Relaxed structures: Ge6Si

In Ge6Si, one Ge atom in 24 (site 1 of 6) was replaced by Ga, Sb or Bi. All runs used one cell of 28 atoms, in which the atoms and the lattice relaxed.

Ge6Si (P-1), relaxed in PBE:
{"group": "P-1", "cell": {"a": 4.044, "b": 9.014, "c": 9.886, "alpha": 68.66, "beta": 89.99, "gamma": 77.04}, "sites": [["Ge", "2i", 0.0714, 0.8573, 0.8384], ["Ge", "2i", 0.0729, 0.8542, 0.5874], ["Ge", "2i", 0.2145, 0.5709, 0.0197], ["Ge", "2i", 0.2174, 0.5653, 0.2734], ["Ge", "2i", 0.3555, 0.289, 0.6911], ["Ge", "2i", 0.4989, 0.0021, 0.8735], ["Si", "2i", 0.3582, 0.2836, 0.4474]]}

Ga substituting for Ge (site 1 of 6) in Ge6Si (P-1), 1 in 24, relaxed in PBE:
28
Lattice="0.0008 -8.0433 0.005 8.8471 -2.0117 0.0023 -3.7235 -4.0269 9.1648" pbc="T T T"
Ge 3.725 -8.057 0.203
Ge 3.736 -4.01 0.206
Ge -0.445 -6.037 1.151
Ge -0.447 -2.008 1.155
Ge 6.977 -10.055 1.483
Ge 6.986 -6.036 1.482
Ge 2.822 -8.036 2.527
Ge 2.813 -4.034 2.52
Ge 1.381 -6.037 2.843
Ge 1.401 -2.012 2.834
Ge 6.026 -10.064 3.779
Ge 6.008 -6.027 3.782
Si 4.678 -8.056 4.11
Si 4.663 -4.013 4.101
Si 0.452 -10.058 5.081
Si 0.437 -6.033 5.078
Ge -0.905 -8.043 5.377
Ge -0.913 -4.028 5.372
Ge 3.723 -12.098 6.339
Ge 3.725 -8.018 6.341
Ge 2.317 -10.058 6.658
Ga 2.267 -6.036 6.653
Ge -1.824 -8.049 7.698
Ge -1.847 -4.024 7.691
Ge 5.576 -12.058 7.993
Ge 5.579 -8.062 7.995
Ge 1.41 -10.062 8.986
Ge 1.422 -6.037 8.972

Sb substituting for Ge (site 1 of 6) in Ge6Si (P-1), 1 in 24, relaxed in PBE:
28
Lattice="-0.0087 -8.1861 0.0012 8.8677 -2.037 0.0006 -3.7387 -4.0985 9.2591" pbc="T T T"
Ge 3.698 -8.148 0.202
Ge 3.717 -4.121 0.208
Ge -0.464 -6.131 1.162
Ge -0.458 -2.058 1.175
Ge 7.029 -10.223 1.516
Ge 6.999 -6.131 1.502
Ge 2.81 -8.185 2.547
Ge 2.808 -4.092 2.544
Ge 1.398 -6.139 2.839
Ge 1.406 -2.044 2.855
Ge 6.026 -10.233 3.808
Ge 6.018 -6.129 3.813
Si 4.692 -8.187 4.105
Si 4.686 -4.081 4.098
Si 0.321 -6.142 5.018
Si 0.436 -10.235 5.096
Ge -0.931 -8.213 5.441
Ge -0.929 -4.069 5.434
Ge 3.809 -12.148 6.37
Ge 3.814 -8.313 6.373
Ge 2.256 -10.23 6.729
Sb 2.296 -6.136 6.733
Ge -1.851 -8.188 7.772
Ge -1.868 -4.1 7.759
Ge -3.254 -10.227 8.103
Ge -3.253 -6.152 8.112
Ge 1.404 -10.237 9.093
Ge 1.331 -6.138 9.245

Bi substituting for Ge (site 1 of 6) in Ge6Si (P-1), 1 in 24, relaxed in PBE:
28
Lattice="-0.0076 -8.1994 0.0013 8.8912 -2.0415 0.0017 -3.7469 -4.1047 9.2833" pbc="T T T"
Ge 5.061 -2.041 0.057
Ge 3.7 -8.155 0.218
Ge 3.733 -4.136 0.232
Ge -0.463 -6.138 1.147
Ge -0.459 -2.062 1.171
Ge 7.06 -10.237 1.525
Ge 7.021 -6.145 1.509
Ge 2.81 -8.193 2.565
Ge 2.799 -4.105 2.559
Ge 1.381 -6.151 2.841
Ge 1.405 -2.046 2.857
Ge 6.05 -10.256 3.807
Ge 6.025 -6.134 3.821
Si 4.714 -8.212 4.109
Si 4.693 -4.078 4.094
Si 0.266 -6.151 4.994
Si 0.442 -10.252 5.107
Ge -0.946 -4.069 5.442
Ge -0.943 -8.232 5.454
Ge 3.858 -12.125 6.374
Ge 3.865 -8.372 6.382
Ge 2.273 -10.248 6.743
Bi 2.302 -6.147 6.761
Ge -1.827 -8.2 7.805
Ge -1.871 -4.106 7.78
Ge -3.246 -10.23 8.116
Ge -3.244 -6.174 8.133
Ge 1.42 -10.257 9.12
